Relaxed structures: In3Ga2AsSb4

A uniaxial stress strained In3Ga2AsSb4 along [0001]. Positive strain is tensile. Indices refer to the conventional cell of the ordered crystal (R3m). The atoms and the rest of the lattice relaxed, so that the only stress is the imposed one.

In3Ga2AsSb4 (R3m), relaxed in SOGGA (VASP):
{"group": "R3m", "cell": {"a": 4.424, "c": 54.076}, "sites": [["As", "3a", 0, 0, 0.4489], ["Ga", "3a", 0, 0, 0.1974], ["Ga", "3a", 0, 0, 0.4036], ["In", "3a", 0, 0, 0.0035], ["In", "3a", 0, 0, 0.5989], ["In", "3a", 0, 0, 0.7968], ["Sb", "3a", 0, 0, 0.0553], ["Sb", "3a", 0, 0, 0.2462], ["Sb", "3a", 0, 0, 0.6505], ["Sb", "3a", 0, 0, 0.849]]}

In3Ga2AsSb4 (R3m), relaxed in HSE06 (our DFT code):
{"group": "R3m", "cell": {"a": 4.451, "c": 54.595}, "sites": [["As", "3a", 0, 0, 0.4487], ["Ga", "3a", 0, 0, 0.198], ["Ga", "3a", 0, 0, 0.4034], ["In", "3a", 0, 0, 0.0029], ["In", "3a", 0, 0, 0.5989], ["In", "3a", 0, 0, 0.7972], ["Sb", "3a", 0, 0, 0.0547], ["Sb", "3a", 0, 0, 0.2465], ["Sb", "3a", 0, 0, 0.6505], ["Sb", "3a", 0, 0, 0.8492]]}

In3Ga2AsSb4 (R3m), relaxed in HISS+SOC (our DFT code):
{"group": "R3m", "cell": {"a": 4.417, "c": 54.246}, "sites": [["As", "3a", 0, 0, 0.5513], ["Ga", "3a", 0, 0, 0.5965], ["Ga", "3a", 0, 0, 0.802], ["In", "3a", 0, 0, 0.2028], ["In", "3a", 0, 0, 0.4011], ["In", "3a", 0, 0, 0.9971], ["Sb", "3a", 0, 0, 0.1508], ["Sb", "3a", 0, 0, 0.3496], ["Sb", "3a", 0, 0, 0.7535], ["Sb", "3a", 0, 0, 0.9453]]}

In3Ga2AsSb4 (R3m), -0.75% uniaxial strain along [0001], relaxed in r2SCAN (our DFT code):
{"group": "R3m", "cell": {"a": 4.463, "c": 54.22}, "sites": [["As", "3a", 0, 0, 0.5512], ["Ga", "3a", 0, 0, 0.5965], ["Ga", "3a", 0, 0, 0.8023], ["In", "3a", 0, 0, 0.203], ["In", "3a", 0, 0, 0.4012], ["In", "3a", 0, 0, 0.997], ["Sb", "3a", 0, 0, 0.1508], ["Sb", "3a", 0, 0, 0.3494], ["Sb", "3a", 0, 0, 0.7535], ["Sb", "3a", 0, 0, 0.945]]}

In3Ga2AsSb4 (R3m), -0.75% uniaxial strain along [0001], relaxed in PBEsol (our DFT code):
{"group": "R3m", "cell": {"a": 4.449, "c": 53.858}, "sites": [["As", "3a", 0, 0, 0.551], ["Ga", "3a", 0, 0, 0.5965], ["Ga", "3a", 0, 0, 0.8027], ["In", "3a", 0, 0, 0.2033], ["In", "3a", 0, 0, 0.4012], ["In", "3a", 0, 0, 0.9967], ["Sb", "3a", 0, 0, 0.1509], ["Sb", "3a", 0, 0, 0.3493], ["Sb", "3a", 0, 0, 0.7537], ["Sb", "3a", 0, 0, 0.9447]]}

In3Ga2AsSb4 (R3m), -0.75% uniaxial strain along [0001], relaxed in SOGGA (VASP):
{"group": "R3m", "cell": {"a": 4.432, "c": 53.67}, "sites": [["As", "3a", 0, 0, 0.449], ["Ga", "3a", 0, 0, 0.1973], ["Ga", "3a", 0, 0, 0.4035], ["In", "3a", 0, 0, 0.0034], ["In", "3a", 0, 0, 0.5988], ["In", "3a", 0, 0, 0.7967], ["Sb", "3a", 0, 0, 0.0554], ["Sb", "3a", 0, 0, 0.2463], ["Sb", "3a", 0, 0, 0.6506], ["Sb", "3a", 0, 0, 0.8491]]}

In3Ga2AsSb4 (R3m), -0.75% uniaxial strain along [0001], relaxed in HSE06 (our DFT code):
{"group": "R3m", "cell": {"a": 4.459, "c": 54.185}, "sites": [["As", "3a", 0, 0, 0.5512], ["Ga", "3a", 0, 0, 0.5967], ["Ga", "3a", 0, 0, 0.8021], ["In", "3a", 0, 0, 0.2029], ["In", "3a", 0, 0, 0.4012], ["In", "3a", 0, 0, 0.9972], ["Sb", "3a", 0, 0, 0.1507], ["Sb", "3a", 0, 0, 0.3495], ["Sb", "3a", 0, 0, 0.7534], ["Sb", "3a", 0, 0, 0.9452]]}

In3Ga2AsSb4 (R3m), -0.75% uniaxial strain along [0001], relaxed in HISS+SOC (our DFT code):
{"group": "R3m", "cell": {"a": 4.425, "c": 53.843}, "sites": [["As", "3a", 0, 0, 0.4488], ["Ga", "3a", 0, 0, 0.1979], ["Ga", "3a", 0, 0, 0.4034], ["In", "3a", 0, 0, 0.0028], ["In", "3a", 0, 0, 0.5988], ["In", "3a", 0, 0, 0.7971], ["Sb", "3a", 0, 0, 0.0547], ["Sb", "3a", 0, 0, 0.2466], ["Sb", "3a", 0, 0, 0.6505], ["Sb", "3a", 0, 0, 0.8493]]}

In3Ga2AsSb4 (R3m), -0.75% uniaxial strain along [0001], relaxed in LDA (CP2K):
{"group": "R3m", "cell": {"a": 4.412, "c": 53.421}, "sites": [["As", "3a", 0, 0, 0.551], ["Ga", "3a", 0, 0, 0.5966], ["Ga", "3a", 0, 0, 0.8026], ["In", "3a", 0, 0, 0.2032], ["In", "3a", 0, 0, 0.4012], ["In", "3a", 0, 0, 0.9968], ["Sb", "3a", 0, 0, 0.1508], ["Sb", "3a", 0, 0, 0.3493], ["Sb", "3a", 0, 0, 0.7536], ["Sb", "3a", 0, 0, 0.9448]]}

In3Ga2AsSb4 (R3m), -1.5% uniaxial strain along [0001], relaxed in r2SCAN (our DFT code):
{"group": "R3m", "cell": {"a": 4.471, "c": 53.811}, "sites": [["As", "3a", 0, 0, 0.4489], ["Ga", "3a", 0, 0, 0.1976], ["Ga", "3a", 0, 0, 0.4034], ["In", "3a", 0, 0, 0.0029], ["In", "3a", 0, 0, 0.5987], ["In", "3a", 0, 0, 0.7969], ["Sb", "3a", 0, 0, 0.0551], ["Sb", "3a", 0, 0, 0.2465], ["Sb", "3a", 0, 0, 0.6507], ["Sb", "3a", 0, 0, 0.8493]]}

In3Ga2AsSb4 (R3m), -1.5% uniaxial strain along [0001], relaxed in PBEsol (our DFT code):
{"group": "R3m", "cell": {"a": 4.457, "c": 53.451}, "sites": [["As", "3a", 0, 0, 0.4491], ["Ga", "3a", 0, 0, 0.1972], ["Ga", "3a", 0, 0, 0.4034], ["In", "3a", 0, 0, 0.0032], ["In", "3a", 0, 0, 0.5987], ["In", "3a", 0, 0, 0.7966], ["Sb", "3a", 0, 0, 0.0554], ["Sb", "3a", 0, 0, 0.2464], ["Sb", "3a", 0, 0, 0.6508], ["Sb", "3a", 0, 0, 0.8493]]}

In3Ga2AsSb4 (R3m), -1.5% uniaxial strain along [0001], relaxed in SOGGA (VASP):
{"group": "R3m", "cell": {"a": 4.441, "c": 53.265}, "sites": [["As", "3a", 0, 0, 0.4492], ["Ga", "3a", 0, 0, 0.1972], ["Ga", "3a", 0, 0, 0.4034], ["In", "3a", 0, 0, 0.0032], ["In", "3a", 0, 0, 0.5987], ["In", "3a", 0, 0, 0.7966], ["Sb", "3a", 0, 0, 0.0555], ["Sb", "3a", 0, 0, 0.2464], ["Sb", "3a", 0, 0, 0.6508], ["Sb", "3a", 0, 0, 0.8492]]}

In3Ga2AsSb4 (R3m), -1.5% uniaxial strain along [0001], relaxed in HSE06 (our DFT code):
{"group": "R3m", "cell": {"a": 4.466, "c": 53.776}, "sites": [["As", "3a", 0, 0, 0.5511], ["Ga", "3a", 0, 0, 0.5967], ["Ga", "3a", 0, 0, 0.8022], ["In", "3a", 0, 0, 0.203], ["In", "3a", 0, 0, 0.4013], ["In", "3a", 0, 0, 0.9973], ["Sb", "3a", 0, 0, 0.1506], ["Sb", "3a", 0, 0, 0.3494], ["Sb", "3a", 0, 0, 0.7533], ["Sb", "3a", 0, 0, 0.9452]]}

In3Ga2AsSb4 (R3m), -1.5% uniaxial strain along [0001], relaxed in HISS+SOC (our DFT code):
{"group": "R3m", "cell": {"a": 4.432, "c": 53.436}, "sites": [["As", "3a", 0, 0, 0.4489], ["Ga", "3a", 0, 0, 0.1977], ["Ga", "3a", 0, 0, 0.4033], ["In", "3a", 0, 0, 0.0028], ["In", "3a", 0, 0, 0.5987], ["In", "3a", 0, 0, 0.797], ["Sb", "3a", 0, 0, 0.0549], ["Sb", "3a", 0, 0, 0.2467], ["Sb", "3a", 0, 0, 0.6506], ["Sb", "3a", 0, 0, 0.8493]]}

In3Ga2AsSb4 (R3m), -1.5% uniaxial strain along [0001], relaxed in LDA (CP2K):
{"group": "R3m", "cell": {"a": 4.42, "c": 53.018}, "sites": [["As", "3a", 0, 0, 0.5509], ["Ga", "3a", 0, 0, 0.5967], ["Ga", "3a", 0, 0, 0.8027], ["In", "3a", 0, 0, 0.2033], ["In", "3a", 0, 0, 0.4013], ["In", "3a", 0, 0, 0.9969], ["Sb", "3a", 0, 0, 0.1507], ["Sb", "3a", 0, 0, 0.3492], ["Sb", "3a", 0, 0, 0.7535], ["Sb", "3a", 0, 0, 0.9447]]}

In3Ga2AsSb4 (R3m), -2.25% uniaxial strain along [0001], relaxed in r2SCAN (our DFT code):
{"group": "R3m", "cell": {"a": 4.479, "c": 53.401}, "sites": [["As", "3a", 0, 0, 0.449], ["Ga", "3a", 0, 0, 0.1975], ["Ga", "3a", 0, 0, 0.4033], ["In", "3a", 0, 0, 0.0028], ["In", "3a", 0, 0, 0.5986], ["In", "3a", 0, 0, 0.7967], ["Sb", "3a", 0, 0, 0.0552], ["Sb", "3a", 0, 0, 0.2466], ["Sb", "3a", 0, 0, 0.6508], ["Sb", "3a", 0, 0, 0.8494]]}

In3Ga2AsSb4 (R3m), -2.25% uniaxial strain along [0001], relaxed in PBEsol (our DFT code):
{"group": "R3m", "cell": {"a": 4.465, "c": 53.044}, "sites": [["As", "3a", 0, 0, 0.4493], ["Ga", "3a", 0, 0, 0.1971], ["Ga", "3a", 0, 0, 0.4033], ["In", "3a", 0, 0, 0.0031], ["In", "3a", 0, 0, 0.5986], ["In", "3a", 0, 0, 0.7965], ["Sb", "3a", 0, 0, 0.0555], ["Sb", "3a", 0, 0, 0.2465], ["Sb", "3a", 0, 0, 0.6509], ["Sb", "3a", 0, 0, 0.8494]]}

In3Ga2AsSb4 (R3m), -2.25% uniaxial strain along [0001], relaxed in SOGGA (VASP):
{"group": "R3m", "cell": {"a": 4.449, "c": 52.859}, "sites": [["As", "3a", 0, 0, 0.5507], ["Ga", "3a", 0, 0, 0.5967], ["Ga", "3a", 0, 0, 0.803], ["In", "3a", 0, 0, 0.2036], ["In", "3a", 0, 0, 0.4015], ["In", "3a", 0, 0, 0.9969], ["Sb", "3a", 0, 0, 0.1507], ["Sb", "3a", 0, 0, 0.3491], ["Sb", "3a", 0, 0, 0.7535], ["Sb", "3a", 0, 0, 0.9444]]}

In3Ga2AsSb4 (R3m), -2.25% uniaxial strain along [0001], relaxed in HSE06 (our DFT code):
{"group": "R3m", "cell": {"a": 4.474, "c": 53.366}, "sites": [["As", "3a", 0, 0, 0.4491], ["Ga", "3a", 0, 0, 0.1976], ["Ga", "3a", 0, 0, 0.4032], ["In", "3a", 0, 0, 0.0026], ["In", "3a", 0, 0, 0.5986], ["In", "3a", 0, 0, 0.7969], ["Sb", "3a", 0, 0, 0.055], ["Sb", "3a", 0, 0, 0.2468], ["Sb", "3a", 0, 0, 0.6508], ["Sb", "3a", 0, 0, 0.8495]]}

In3Ga2AsSb4 (R3m), -2.25% uniaxial strain along [0001], relaxed in HISS+SOC (our DFT code):
{"group": "R3m", "cell": {"a": 4.44, "c": 53.03}, "sites": [["As", "3a", 0, 0, 0.551], ["Ga", "3a", 0, 0, 0.5967], ["Ga", "3a", 0, 0, 0.8024], ["In", "3a", 0, 0, 0.2031], ["In", "3a", 0, 0, 0.4014], ["In", "3a", 0, 0, 0.9973], ["Sb", "3a", 0, 0, 0.1506], ["Sb", "3a", 0, 0, 0.3493], ["Sb", "3a", 0, 0, 0.7532], ["Sb", "3a", 0, 0, 0.945]]}

In3Ga2AsSb4 (R3m), -2.25% uniaxial strain along [0001], relaxed in LDA (CP2K):
{"group": "R3m", "cell": {"a": 4.429, "c": 52.614}, "sites": [["As", "3a", 0, 0, 0.5508], ["Ga", "3a", 0, 0, 0.5968], ["Ga", "3a", 0, 0, 0.8028], ["In", "3a", 0, 0, 0.2034], ["In", "3a", 0, 0, 0.4014], ["In", "3a", 0, 0, 0.997], ["Sb", "3a", 0, 0, 0.1506], ["Sb", "3a", 0, 0, 0.3491], ["Sb", "3a", 0, 0, 0.7534], ["Sb", "3a", 0, 0, 0.9446]]}

In3Ga2AsSb4 (R3m), -2.25% uniaxial strain along [0001], other dimensions held, relaxed in r2SCAN (our DFT code):
{"group": "R3m", "cell": {"a": 4.456, "c": 53.401}, "sites": [["As", "3a", 0, 0, 0.551], ["Ga", "3a", 0, 0, 0.5966], ["Ga", "3a", 0, 0, 0.8025], ["In", "3a", 0, 0, 0.2032], ["In", "3a", 0, 0, 0.4014], ["In", "3a", 0, 0, 0.9971], ["Sb", "3a", 0, 0, 0.1506], ["Sb", "3a", 0, 0, 0.3493], ["Sb", "3a", 0, 0, 0.7535], ["Sb", "3a", 0, 0, 0.9448]]}

In3Ga2AsSb4 (R3m), -2.25% uniaxial strain along [0001], other dimensions held, relaxed in PBEsol (our DFT code):
{"group": "R3m", "cell": {"a": 4.441, "c": 53.044}, "sites": [["As", "3a", 0, 0, 0.5508], ["Ga", "3a", 0, 0, 0.5967], ["Ga", "3a", 0, 0, 0.8029], ["In", "3a", 0, 0, 0.2035], ["In", "3a", 0, 0, 0.4014], ["In", "3a", 0, 0, 0.9968], ["Sb", "3a", 0, 0, 0.1507], ["Sb", "3a", 0, 0, 0.3492], ["Sb", "3a", 0, 0, 0.7536], ["Sb", "3a", 0, 0, 0.9445]]}

In3Ga2AsSb4 (R3m), -2.25% uniaxial strain along [0001], other dimensions held, relaxed in SOGGA (VASP):
{"group": "R3m", "cell": {"a": 4.424, "c": 52.859}, "sites": [["As", "3a", 0, 0, 0.4493], ["Ga", "3a", 0, 0, 0.197], ["Ga", "3a", 0, 0, 0.4033], ["In", "3a", 0, 0, 0.0032], ["In", "3a", 0, 0, 0.5986], ["In", "3a", 0, 0, 0.7965], ["Sb", "3a", 0, 0, 0.0556], ["Sb", "3a", 0, 0, 0.2464], ["Sb", "3a", 0, 0, 0.6508], ["Sb", "3a", 0, 0, 0.8493]]}

In3Ga2AsSb4 (R3m), -2.25% uniaxial strain along [0001], other dimensions held, relaxed in HSE06 (our DFT code):
{"group": "R3m", "cell": {"a": 4.451, "c": 53.366}, "sites": [["As", "3a", 0, 0, 0.551], ["Ga", "3a", 0, 0, 0.5968], ["Ga", "3a", 0, 0, 0.8024], ["In", "3a", 0, 0, 0.2031], ["In", "3a", 0, 0, 0.4013], ["In", "3a", 0, 0, 0.9973], ["Sb", "3a", 0, 0, 0.1506], ["Sb", "3a", 0, 0, 0.3493], ["Sb", "3a", 0, 0, 0.7533], ["Sb", "3a", 0, 0, 0.945]]}

In3Ga2AsSb4 (R3m), -2.25% uniaxial strain along [0001], other dimensions held, relaxed in HISS+SOC (our DFT code):
{"group": "R3m", "cell": {"a": 4.418, "c": 53.03}, "sites": [["As", "3a", 0, 0, 0.551], ["Ga", "3a", 0, 0, 0.5967], ["Ga", "3a", 0, 0, 0.8024], ["In", "3a", 0, 0, 0.2031], ["In", "3a", 0, 0, 0.4013], ["In", "3a", 0, 0, 0.9972], ["Sb", "3a", 0, 0, 0.1506], ["Sb", "3a", 0, 0, 0.3493], ["Sb", "3a", 0, 0, 0.7533], ["Sb", "3a", 0, 0, 0.945]]}

In3Ga2AsSb4 (R3m), -2.25% uniaxial strain along [0001], other dimensions held, relaxed in LDA (CP2K):
{"group": "R3m", "cell": {"a": 4.405, "c": 52.614}, "sites": [["As", "3a", 0, 0, 0.4492], ["Ga", "3a", 0, 0, 0.1972], ["Ga", "3a", 0, 0, 0.4032], ["In", "3a", 0, 0, 0.0031], ["In", "3a", 0, 0, 0.5986], ["In", "3a", 0, 0, 0.7966], ["Sb", "3a", 0, 0, 0.0554], ["Sb", "3a", 0, 0, 0.2465], ["Sb", "3a", 0, 0, 0.6508], ["Sb", "3a", 0, 0, 0.8493]]}
